Relaxed structures: Nb2O5

A uniaxial stress strained Nb2O5 along [010]. Positive strain is tensile. The atoms and the rest of the lattice relaxed, so that the only stress is the imposed one.

Nb2O5 (C2/c), -1.6% uniaxial strain along [010], relaxed in PBEsol:
{"group": "C2/c", "cell": {"a": 12.833, "b": 4.808, "c": 5.583, "beta": 104.44}, "sites": [["Nb", "8f", 0.1399, 0.2402, 0.756], ["O", "4e", 0, 0.0994, 0.75], ["O", "8f", 0.1097, 0.4483, 0.478], ["O", "8f", 0.2064, 0.0701, 0.1281]]}

Nb2O5 (C2/c), -0.8% uniaxial strain along [010], relaxed in PBEsol:
{"group": "C2/c", "cell": {"a": 12.81, "b": 4.847, "c": 5.567, "beta": 104.41}, "sites": [["Nb", "8f", 0.1403, 0.2408, 0.7553], ["O", "4e", 0, 0.1026, 0.75], ["O", "8f", 0.1102, 0.4481, 0.4772], ["O", "8f", 0.206, 0.0703, 0.128]]}

Nb2O5 (C2/c), +0.8% uniaxial strain along [010], relaxed in PBEsol:
{"group": "C2/c", "cell": {"a": 12.764, "b": 4.925, "c": 5.537, "beta": 104.3}, "sites": [["Nb", "8f", 0.141, 0.242, 0.254], ["O", "4e", 0, 0.1089, 0.25], ["O", "8f", 0.1112, 0.448, 0.9762], ["O", "8f", 0.2052, 0.0703, 0.6279]]}

Nb2O5 (C2/c), +1.6% uniaxial strain along [010], relaxed in PBEsol:
{"group": "C2/c", "cell": {"a": 12.741, "b": 4.965, "c": 5.522, "beta": 104.24}, "sites": [["Nb", "8f", 0.1414, 0.2426, 0.7534], ["O", "4e", 0, 0.1121, 0.75], ["O", "8f", 0.1117, 0.448, 0.4757], ["O", "8f", 0.2048, 0.0703, 0.1279]]}

Nb2O5 (C2/c), +1.6% uniaxial strain along [010], other dimensions held, relaxed in PBEsol:
{"group": "C2/c", "cell": {"a": 12.787, "b": 4.965, "c": 5.552, "beta": 104.36}, "sites": [["Nb", "8f", 0.1415, 0.2428, 0.2538], ["O", "4e", 0, 0.1151, 0.25], ["O", "8f", 0.1123, 0.4488, 0.978], ["O", "8f", 0.2049, 0.0692, 0.6274]]}
